Computed properties of NbZrS2Te2 (Cm)

This crystal was modelled from HfZrS2Te2 (Cm; itself made from HfS2 by substitution) by replacing Hf by Nb.

Method
The DFT code relaxed the cell in r2SCAN+D3(BJ), with the DFT code's soft PAW datasets, plane waves to 500 eV, Gaussian smearing of 0.1 eV. A copy was also relaxed with the hybrid HSE06+D3(BJ) and rVV10.

Computing times, on virtual CPUs of a shared AMD EPYC server
Method | k-points | One run
r2SCAN+D3(BJ) | 9×6×9 | 3.3 min on 1 CPU
rVV10 | 9×6×9 | 2.3 min on 1 CPU
r2SCAN | 9×6×9 | 1.7 min on 1 CPU
HSE06+D3(BJ) | 7×5×7 | 2 min on 4 CPUs
One run is the wall time to compute the 6-atom cell from scratch, at fixed geometry with those k-points, plus any analysis of its bands, orbitals and charges, which differs between methods.

The formation energy's elemental references include the S8 molecule. HSE06+D3(BJ): In tests on layered crystals, this functional made a layer's own lattice about 1% too small, and put the layers about 3% too close. HSE06+D3(BJ) tends to make a metal's bands too wide and its moments too large, so a GGA is often nearer to measurement. The density of states is a broadened average over interpolated bands, and can be 20% or more from the value at the Fermi level itself.

Structure
The crystal is monoclinic (Cm). Its primitive cell in fractional coordinates:
a, b, c = 3.649, 6.338, 7.245 Å; α, β, γ = 68.36°, 104.59°, 90°
S 0.1118 0.5731 0.2235
S 0.3898 0.939 0.7796
Zr 0.5001 0.5192 0.0002
Te 0.6431 0.0405 0.2862
Te 0.8551 0.4422 0.7102
Nb 0.0002 0.986 0.0004

Stability
At 0 K, r2SCAN+D3(BJ) finds no imaginary vibration at the zone centre.

Properties
Property | Method and value
Formation energy (eV/atom) | r2SCAN+D3(BJ) gives −1.138, HSE06+D3(BJ) gives −1.114, rVV10 gives −0.985
Volume per atom (Å³) | r2SCAN+D3(BJ) gives 24.99, HSE06+D3(BJ) gives 22.71, rVV10 gives 25.64
Bulk modulus (GPa) | HSE06+D3(BJ) gives 44, rVV10 gives 35
Density of states at E_F (states/eV per atom) | r2SCAN+D3(BJ) gives 0.47, HSE06+D3(BJ) gives 0.38, rVV10 gives 0.53
Shear modulus (GPa) | HSE06+D3(BJ) gives 34, rVV10 gives 20

It has no band gap in r2SCAN+D3(BJ). It has none in HSE06+D3(BJ) either.